Relaxed structures: CsLaO2

In CsLaO2, every La atom was replaced by Sc, Y or Lu. Each began in the structure of CsLaO2, and the atoms and the lattice relaxed within its symmetry.

CsLaO2 (R-3m), relaxed in LDA (Quantum ESPRESSO):
{"group": "R-3m", "cell": {"a": 3.704, "c": 20.135}, "sites": [["Cs", "3a", 0, 0, 0], ["La", "3b", 0, 0, 0.5], ["O", "6c", 0, 0, 0.2243]]}

CsLaO2 (R-3m), relaxed in SG4 (VASP):
{"group": "R-3m", "cell": {"a": 3.738, "c": 20.457}, "sites": [["Cs", "3a", 0, 0, 0], ["La", "3b", 0, 0, 0.5], ["O", "6c", 0, 0, 0.2235]]}

CsScO2 (R-3m), relaxed in SG4 (VASP):
{"group": "R-3m", "cell": {"a": 3.312, "c": 19.942}, "sites": [["Cs", "3a", 0, 0, 0], ["O", "6c", 0, 0, 0.2192], ["Sc", "3b", 0, 0, 0.5]]}

CsYO2 (R-3m), relaxed in PBEsol (VASP) (doubtful: two programs disagree under PBEsol):
{"group": "R-3m", "cell": {"a": 3.505, "c": 20.315}, "sites": [["Cs", "3a", 0, 0, 0], ["O", "6c", 0, 0, 0.2217], ["Y", "3b", 0, 0, 0.5]]}

CsYO2 (R-3m), relaxed in LDA (Quantum ESPRESSO):
{"group": "R-3m", "cell": {"a": 3.465, "c": 20.047}, "sites": [["Cs", "3a", 0, 0, 0], ["O", "6c", 0, 0, 0.2222], ["Y", "3b", 0, 0, 0.5]]}

CsYO2 (R-3m), relaxed in SG4 (VASP):
{"group": "R-3m", "cell": {"a": 3.506, "c": 20.324}, "sites": [["Cs", "3a", 0, 0, 0], ["O", "6c", 0, 0, 0.2217], ["Y", "3b", 0, 0, 0.5]]}

CsLuO2 (R-3m), relaxed in PBEsol (VASP):
{"group": "R-3m", "cell": {"a": 3.443, "c": 20.252}, "sites": [["Cs", "3a", 0, 0, 0], ["Lu", "3b", 0, 0, 0.5], ["O", "6c", 0, 0, 0.2213]]}

CsLuO2 (R-3m), relaxed in SG4 (VASP):
{"group": "R-3m", "cell": {"a": 3.447, "c": 20.264}, "sites": [["Cs", "3a", 0, 0, 0], ["Lu", "3b", 0, 0, 0.5], ["O", "6c", 0, 0, 0.2214]]}

CsLuO2 (R-3m), held on the lattice of CsLaO2, relaxed in r2SCAN (VASP):
{"group": "R-3m", "cell": {"a": 3.768, "c": 20.712}, "sites": [["Cs", "3a", 0, 0, 0], ["Lu", "3b", 0, 0, 0.5], ["O", "6c", 0, 0, 0.2172]]}

CsLuO2 (R-3m), held on the lattice of CsLaO2, relaxed in PBEsol (VASP):
{"group": "R-3m", "cell": {"a": 3.737, "c": 20.435}, "sites": [["Cs", "3a", 0, 0, 0], ["Lu", "3b", 0, 0, 0.5], ["O", "6c", 0, 0, 0.2176]]}

CsLuO2 (R-3m), held on the lattice of CsLaO2, relaxed in SG4 (VASP):
{"group": "R-3m", "cell": {"a": 3.738, "c": 20.457}, "sites": [["Cs", "3a", 0, 0, 0], ["Lu", "3b", 0, 0, 0.5], ["O", "6c", 0, 0, 0.2177]]}
